Relaxed structures: Mn4FePtNi4

In Mn4FePtNi4, every Ni atom was replaced by Co or Pd. Each began in the structure of Mn4FePtNi4, and the atoms and the lattice relaxed within its symmetry.

Mn4FePtNi4 (P4mm), spin-polarized, relaxed in r2SCAN:
{"group": "P4mm", "cell": {"a": 2.881, "c": 15.252}, "sites": [["Fe", "1b", 0.5, 0.5, 0.8972], ["Mn", "1a", 0, 0, 0.2054], ["Mn", "1a", 0, 0, 0.4003], ["Mn", "1a", 0, 0, 0.5956], ["Mn", "1a", 0, 0, 0.7908], ["Ni", "1b", 0.5, 0.5, 0.1152], ["Ni", "1b", 0.5, 0.5, 0.3035], ["Ni", "1b", 0.5, 0.5, 0.4977], ["Ni", "1b", 0.5, 0.5, 0.6917], ["Pt", "1a", 0, 0, 0.0027]]}

Mn4FePtCo4 (P4mm), spin-polarized, relaxed in PBEsol:
{"group": "P4mm", "cell": {"a": 2.806, "c": 14.64}, "sites": [["Co", "1b", 0.5, 0.5, 0.121], ["Co", "1b", 0.5, 0.5, 0.3065], ["Co", "1b", 0.5, 0.5, 0.4984], ["Co", "1b", 0.5, 0.5, 0.6908], ["Fe", "1b", 0.5, 0.5, 0.8894], ["Mn", "1a", 0, 0, 0.2098], ["Mn", "1a", 0, 0, 0.402], ["Mn", "1a", 0, 0, 0.594], ["Mn", "1a", 0, 0, 0.7857], ["Pt", "1a", 0, 0, 0.0024]]}

Mn4FePtCo4 (P4mm), spin-polarized, relaxed in HISS (doubtful):
{"group": "P4mm", "cell": {"a": 3.056, "c": 15.456}, "sites": [["Co", "1b", 0.5, 0.5, 0.0997], ["Co", "1b", 0.5, 0.5, 0.2962], ["Co", "1b", 0.5, 0.5, 0.4994], ["Co", "1b", 0.5, 0.5, 0.7022], ["Fe", "1b", 0.5, 0.5, 0.9087], ["Mn", "1a", 0, 0, 0.2006], ["Mn", "1a", 0, 0, 0.3915], ["Mn", "1a", 0, 0, 0.6077], ["Mn", "1a", 0, 0, 0.7948], ["Pt", "1a", 0, 0, 0.9993]]}

Mn4FePtPd4 (P4mm), spin-polarized, not the ground state, relaxed in PBEsol:
{"group": "P4mm", "cell": {"a": 2.89, "c": 16.901}, "sites": [["Fe", "1b", 0.5, 0.5, 0.8956], ["Mn", "1a", 0, 0, 0.1985], ["Mn", "1a", 0, 0, 0.4015], ["Mn", "1a", 0, 0, 0.6045], ["Mn", "1a", 0, 0, 0.8046], ["Pd", "1b", 0.5, 0.5, 0.1015], ["Pd", "1b", 0.5, 0.5, 0.3003], ["Pd", "1b", 0.5, 0.5, 0.503], ["Pd", "1b", 0.5, 0.5, 0.705], ["Pt", "1a", 0, 0, 0.9855]]}

Mn4FePtPd4 (P4mm), spin-polarized, not the ground state, relaxed in HSE06:
{"group": "P4mm", "cell": {"a": 2.995, "c": 17.035}, "sites": [["Fe", "1b", 0.5, 0.5, 0.9046], ["Mn", "1a", 0, 0, 0.1963], ["Mn", "1a", 0, 0, 0.3995], ["Mn", "1a", 0, 0, 0.6029], ["Mn", "1a", 0, 0, 0.8042], ["Pd", "1b", 0.5, 0.5, 0.1017], ["Pd", "1b", 0.5, 0.5, 0.2984], ["Pd", "1b", 0.5, 0.5, 0.5013], ["Pd", "1b", 0.5, 0.5, 0.7029], ["Pt", "1a", 0, 0, 0.9883]]}

Mn4FePtPd4 (P4mm), spin-polarized, not the ground state, relaxed in HISS:
{"group": "P4mm", "cell": {"a": 3.008, "c": 17.07}, "sites": [["Fe", "1b", 0.5, 0.5, 0.9061], ["Mn", "1a", 0, 0, 0.197], ["Mn", "1a", 0, 0, 0.3993], ["Mn", "1a", 0, 0, 0.6018], ["Mn", "1a", 0, 0, 0.8024], ["Pd", "1b", 0.5, 0.5, 0.1025], ["Pd", "1b", 0.5, 0.5, 0.2985], ["Pd", "1b", 0.5, 0.5, 0.5007], ["Pd", "1b", 0.5, 0.5, 0.7019], ["Pt", "1a", 0, 0, 0.9897]]}

Mn4FePtPd4 (P4mm), held on the lattice of Mn4FePtNi4, spin-polarized, relaxed in r2SCAN:
{"group": "P4mm", "cell": {"a": 2.879, "c": 15.256}, "sites": [["Fe", "1b", 0.5, 0.5, 0.8948], ["Mn", "1a", 0, 0, 0.1991], ["Mn", "1a", 0, 0, 0.4019], ["Mn", "1a", 0, 0, 0.6038], ["Mn", "1a", 0, 0, 0.8032], ["Pd", "1b", 0.5, 0.5, 0.1033], ["Pd", "1b", 0.5, 0.5, 0.3015], ["Pd", "1b", 0.5, 0.5, 0.5033], ["Pd", "1b", 0.5, 0.5, 0.7029], ["Pt", "1a", 0, 0, 0.9863]]}

Mn4FePtPd4 (P4mm), held on the lattice of Mn4FePtNi4, spin-polarized, relaxed in PBEsol:
{"group": "P4mm", "cell": {"a": 2.893, "c": 14.397}, "sites": [["Fe", "1b", 0.5, 0.5, 0.8828], ["Mn", "1a", 0, 0, 0.1981], ["Mn", "1a", 0, 0, 0.403], ["Mn", "1a", 0, 0, 0.6074], ["Mn", "1a", 0, 0, 0.8107], ["Pd", "1b", 0.5, 0.5, 0.102], ["Pd", "1b", 0.5, 0.5, 0.3011], ["Pd", "1b", 0.5, 0.5, 0.5051], ["Pd", "1b", 0.5, 0.5, 0.7065], ["Pt", "1a", 0, 0, 0.9833]]}

Mn4FePtPd4 (P4mm), held on the lattice of Mn4FePtNi4, spin-polarized, relaxed in HSE06:
{"group": "P4mm", "cell": {"a": 2.951, "c": 15.182}, "sites": [["Fe", "1b", 0.5, 0.5, 0.8997], ["Mn", "1a", 0, 0, 0.1984], ["Mn", "1a", 0, 0, 0.4014], ["Mn", "1a", 0, 0, 0.6029], ["Mn", "1a", 0, 0, 0.8023], ["Pd", "1b", 0.5, 0.5, 0.1027], ["Pd", "1b", 0.5, 0.5, 0.3013], ["Pd", "1b", 0.5, 0.5, 0.5025], ["Pd", "1b", 0.5, 0.5, 0.7018], ["Pt", "1a", 0, 0, 0.9871]]}

Mn4FePtPd4 (P4mm), held on the lattice of Mn4FePtNi4, spin-polarized, relaxed in HISS:
{"group": "P4mm", "cell": {"a": 2.964, "c": 15.21}, "sites": [["Fe", "1b", 0.5, 0.5, 0.9016], ["Mn", "1a", 0, 0, 0.1977], ["Mn", "1a", 0, 0, 0.4007], ["Mn", "1a", 0, 0, 0.6023], ["Mn", "1a", 0, 0, 0.8032], ["Pd", "1b", 0.5, 0.5, 0.1026], ["Pd", "1b", 0.5, 0.5, 0.3006], ["Pd", "1b", 0.5, 0.5, 0.5019], ["Pd", "1b", 0.5, 0.5, 0.702], ["Pt", "1a", 0, 0, 0.9875]]}
